Relaxed structures: Cd4SnS3Te2

In Cd4SnS3Te2, every Sn atom was replaced by Mg, Zn or Ge. Each began in the structure of Cd4SnS3Te2, and the atoms and the lattice relaxed within its symmetry.

Cd4GeS3Te2 (I4mm), held on the lattice of Cd4SnS3Te2, relaxed in LDA (VASP):
{"group": "I4mm", "cell": {"a": 4.01, "c": 28.645}, "sites": [["Cd", "2a", 0, 0, 0.2032], ["Cd", "2a", 0, 0, 0.3991], ["Cd", "2a", 0, 0, 0.5803], ["Cd", "2a", 0, 0, 0.8106], ["Ge", "2a", 0, 0, 0.9873], ["S", "2a", 0, 0, 0.3122], ["S", "2a", 0, 0, 0.4897], ["S", "2a", 0, 0, 0.9038], ["Te", "2a", 0, 0, 0.1012], ["Te", "2a", 0, 0, 0.7126]]}
